Relaxed structures: InGaAl2Se6

Shear strain was applied to InGaAl2Se6 between [001] and [010]. The strain is the decrease of the right angle between them, in hundredths of a radian. Indices refer to the conventional cell of the ordered crystal (Pm). Only the atoms relaxed in the strained cells.

InGaAl2Se6 (Pm), +1.5% shear strain between [001] and [010], relaxed in PBEsol (VASP):
10
Lattice="-0.0161 0 -6.1314 0.0283 3.8359 -0.0001 10.9824 0.081 0.002" pbc="T T T"
Al 1.816 3.848 -5.723
Se 5.193 1.934 -4.34
Se 1.627 1.932 -4.19
Se 9.201 3.89 -3.95
In 7.504 1.985 -3.358
Al 3.584 1.932 -2.66
Se 0.172 0.008 -1.255
Se 3.784 3.848 -1.129
Se 7.579 2.007 -0.735
Ga 9.045 0.078 -0.243

InGaAl2Se6 (Pm), +3% shear strain between [001] and [010], relaxed in PBEsol (VASP):
10
Lattice="-0.0161 -0.0001 -6.1314 0.0571 3.8359 -0.0001 10.9824 0.1633 0.002" pbc="T T T"
Al 1.844 3.842 -5.724
Se 5.212 1.925 -4.338
Se 1.642 1.927 -4.191
Se 9.23 3.969 -3.949
In 7.518 2.082 -3.357
Al 3.599 1.926 -2.661
Se 0.171 0.025 -1.255
Se 3.812 3.84 -1.131
Se 7.592 2.119 -0.734
Ga 9.044 0.177 -0.242

InGaAl2Se6 (Pm), +4.5% shear strain between [001] and [010], relaxed in PBEsol (VASP):
10
Lattice="-0.0161 -0.0002 -6.1314 0.0859 3.8359 -0.0001 10.9824 0.2457 0.002" pbc="T T T"
Al 1.872 3.845 -5.725
Se 5.231 1.925 -4.336
Se 1.657 1.931 -4.193
Se 9.258 4.038 -3.949
In 7.531 2.167 -3.356
Al 3.613 1.93 -2.663
Se 0.169 0.038 -1.255
Se 3.839 3.841 -1.132
Se 7.606 2.221 -0.733
Ga 9.044 0.266 -0.241
